Relaxed structures: AuCuSn2

In AuCuSn2, every Au atom was replaced by Co, Ni, Ag or In. Each began in the structure of AuCuSn2, and the atoms and the lattice relaxed within its symmetry.

InCuSn2 (P-6m2), held on the lattice of AuCuSn2, relaxed in PBE (GPAW):
{"group": "P-6m2", "cell": {"a": 4.301, "c": 10.737}, "sites": [["Cu", "2g", 0, 0, 0.388], ["In", "2g", 0, 0, 0.143], ["Sn", "1e", "2/3", "1/3", 0], ["Sn", "1f", "2/3", "1/3", 0.5], ["Sn", "2h", "1/3", "2/3", 0.2975]]}
